Relaxed structures: In3Ga3AlAs7

One point defect at a time was put into In3Ga3AlAs7: As-on-Ga antisite (site 2 of 3); As vacancy (site 4 of 7); Al-on-As antisite (site 5 of 7). The perfect cell has 28 atoms. Its lattice was held, and the atoms relaxed.

In3Ga3AlAs7 (P1), relaxed in r2SCAN:
28
Lattice="0 -8.2748 0 9.0498 -2.0687 0.0045 -3.8058 -4.1374 9.3798" pbc="T T T"
As 4.549 -8.275 1.109
As 4.549 -4.137 1.109
Al 3.221 -6.206 1.382
Al 3.221 -2.068 1.382
As -0.789 -8.275 2.235
As -0.789 -4.138 2.235
In 6.712 -8.275 2.621
In 6.712 -4.138 2.621
As 2.26 -10.343 3.663
As 2.26 -6.206 3.663
Ga 0.917 -8.275 4.003
Ga 0.917 -4.137 4.003
As 5.834 -8.275 5.081
As 5.834 -4.138 5.081
In 4.279 -10.344 5.37
In 4.279 -6.206 5.37
As -0.058 -8.275 6.282
As -0.058 -4.137 6.282
Ga -1.389 -10.343 6.697
Ga -1.389 -6.206 6.697
As 3.422 -10.344 7.842
As 3.422 -6.206 7.842
In 1.855 -12.412 8.103
In 1.855 -8.275 8.103
As -2.326 -10.344 8.999
As -2.326 -6.206 8.999
Ga -3.684 -12.412 9.334
Ga -3.684 -8.275 9.334

A neutral As-on-Ga antisite (site 2 of 3) in In3Ga3AlAs7 (P1), 28-atom cell, relaxed in r2SCAN:
28
Lattice="0 -8.2748 0 9.0498 -2.0687 0.0045 -3.8058 -4.1374 9.3798" pbc="T T T"
As 4.549 -8.27 1.093
As 4.545 -4.142 1.081
Al 3.222 -6.208 1.376
Al 3.241 -2.067 1.375
As -0.814 -8.265 2.259
As -0.813 -4.144 2.258
In 6.694 -8.272 2.626
In 6.697 -4.136 2.605
As 2.314 -10.349 3.638
As 2.254 -6.207 3.653
Ga 0.95 -8.308 3.958
Ga 0.942 -4.112 3.96
As 5.782 -8.266 5.065
As 5.835 -4.138 5.071
In 4.272 -10.365 5.399
In 4.254 -6.177 5.38
As 0.015 -8.396 6.223
As 0.007 -4.029 6.23
Ga -1.397 -10.347 6.689
As -1.362 -6.207 6.711
As 3.406 -6.204 7.847
As 3.446 -10.349 7.866
In 1.858 -12.397 8.097
In 1.867 -8.295 8.089
As -2.326 -10.347 8.999
As -2.416 -6.195 9.149
Ga -3.722 -12.387 9.366
Ga -3.693 -8.293 9.377

A neutral As-on-Ga antisite (site 2 of 3) in In3Ga3AlAs7 (P1), 28-atom cell, relaxed in PBEsol:
28
Lattice="0 -8.2598 0 9.0197 -2.065 0.0049 -3.7926 -4.1299 9.3619" pbc="T T T"
As 4.541 -8.252 1.097
As 4.531 -4.137 1.082
Al 3.208 -6.197 1.383
Al 3.237 -2.062 1.375
As -0.808 -8.257 2.246
As -0.805 -4.132 2.248
In 6.683 -8.259 2.618
In 6.675 -4.13 2.597
As 2.297 -10.327 3.637
As 2.241 -6.195 3.656
Ga 0.94 -8.288 3.957
Ga 0.936 -4.104 3.959
As 5.767 -8.255 5.052
As 5.814 -4.134 5.055
In 4.257 -10.348 5.384
In 4.241 -6.17 5.368
As 0.003 -8.376 6.223
As 0.004 -4.02 6.229
Ga -1.402 -10.328 6.683
As -1.353 -6.195 6.699
As 3.433 -10.326 7.847
As 3.392 -6.194 7.829
In 1.855 -12.373 8.087
In 1.855 -8.277 8.078
As -2.319 -10.329 8.983
As -2.392 -6.185 9.11
Ga -3.705 -12.365 9.337
Ga -3.674 -8.28 9.351

A neutral As vacancy (site 4 of 7) in In3Ga3AlAs7 (P1), 28-atom cell, relaxed in r2SCAN:
27
Lattice="0 -8.2748 0 9.0498 -2.0687 0.0045 -3.8058 -4.1374 9.3798" pbc="T T T"
As 4.526 -4.147 1.009
As 4.556 -8.269 1.089
Al 3.19 -6.198 1.365
Al 3.242 -2.079 1.396
As -0.842 -8.273 2.216
As -0.789 -4.137 2.25
In 6.66 -4.166 2.611
In 6.677 -8.244 2.68
Ga 1.152 -8.271 3.576
As 2.348 -10.384 3.721
As 2.377 -6.173 3.726
Ga 0.905 -4.146 4.031
As 5.964 -12.368 5.161
As 6.017 -8.331 5.207
In 4.346 -10.33 5.52
In 4.441 -6.226 5.53
As 0.04 -4.13 6.343
Ga -1.191 -10.301 6.814
Ga -1.146 -6.245 6.843
In 1.022 -8.281 7.656
As 3.239 -6.423 7.842
As 3.235 -10.12 7.872
In 2.02 -12.407 8.102
As -2.421 -10.343 9.001
As -2.332 -6.199 9.042
Ga 5.27 -10.292 9.305
Ga 5.259 -6.249 9.26

A neutral As vacancy (site 4 of 7) in In3Ga3AlAs7 (P1), 28-atom cell, relaxed in PBEsol:
27
Lattice="0 -8.2598 0 9.0197 -2.065 0.0049 -3.7926 -4.1299 9.3619" pbc="T T T"
As 4.52 -4.141 0.988
As 4.544 -8.252 1.073
Al 3.174 -6.187 1.361
Al 3.234 -2.075 1.397
As -0.841 -8.255 2.209
As -0.786 -4.13 2.246
In 6.639 -4.158 2.606
In 6.649 -8.227 2.671
Ga 1.15 -8.253 3.587
As 2.347 -10.37 3.724
As 2.385 -6.155 3.732
Ga 0.907 -4.141 4.029
As 5.949 -12.342 5.157
As 6.004 -8.319 5.199
In 4.33 -10.31 5.522
In 4.436 -6.216 5.535
As 0.046 -4.122 6.338
Ga -1.175 -10.271 6.802
Ga -1.129 -6.244 6.828
In 0.977 -8.272 7.612
As 3.209 -6.444 7.833
As 3.204 -10.075 7.864
In 2.033 -12.387 8.08
As -2.423 -10.32 8.976
As -2.322 -6.189 9.019
Ga 5.24 -6.24 9.236
Ga 5.248 -10.268 9.282

A neutral Al-on-As antisite (site 5 of 7) in In3Ga3AlAs7 (P1), 28-atom cell, relaxed in r2SCAN:
28
Lattice="0 -8.2748 0 9.0498 -2.0687 0.0045 -3.8058 -4.1374 9.3798" pbc="T T T"
As 4.516 -8.275 1.093
As 4.542 -4.141 1.115
Al 3.207 -6.203 1.386
Al 3.223 -2.075 1.415
As -0.803 -8.259 2.209
As -0.81 -4.125 2.204
In 6.683 -8.26 2.594
In 6.709 -4.123 2.617
As 2.232 -10.351 3.672
As 2.213 -6.185 3.652
Ga 0.897 -8.271 3.99
Ga 0.867 -4.13 3.99
Al 5.921 -8.258 5.102
As 5.834 -4.139 5.085
In 4.235 -6.224 5.335
In 4.256 -10.325 5.36
As -0.017 -8.299 6.297
As -0.055 -4.138 6.286
Ga -1.376 -10.345 6.705
Ga -1.338 -6.238 6.751
As 3.449 -10.365 7.844
As 3.426 -6.203 7.839
In 1.854 -12.416 8.109
In 1.885 -8.293 8.126
As -2.324 -10.343 8.997
As -2.297 -6.204 9.026
Ga -3.657 -8.266 9.326
Ga -3.666 -4.144 9.318

A neutral Al-on-As antisite (site 5 of 7) in In3Ga3AlAs7 (P1), 28-atom cell, relaxed in PBEsol:
28
Lattice="0 -8.2598 0 9.0197 -2.065 0.0049 -3.7926 -4.1299 9.3619" pbc="T T T"
As 4.503 -8.26 1.091
As 4.53 -4.134 1.11
Al 3.194 -6.192 1.388
Al 3.212 -2.072 1.417
As -0.804 -8.244 2.203
As -0.811 -4.118 2.198
In 6.661 -8.246 2.585
In 6.685 -4.116 2.614
As 2.223 -10.331 3.673
As 2.201 -6.173 3.652
Ga 0.892 -8.256 3.983
Ga 0.861 -4.121 3.985
Al 5.912 -8.238 5.092
As 5.808 -4.134 5.073
In 4.25 -10.298 5.345
In 4.222 -6.219 5.324
As -0.017 -8.288 6.285
As -0.057 -4.13 6.277
Ga -1.375 -10.327 6.693
Ga -1.319 -6.229 6.747
As 3.441 -10.346 7.824
As 3.412 -6.191 7.819
In 1.849 -12.39 8.094
In 1.881 -8.28 8.109
As -2.319 -10.325 8.979
As -2.289 -6.192 9.005
Ga -3.641 -8.251 9.307
Ga -3.654 -4.137 9.297
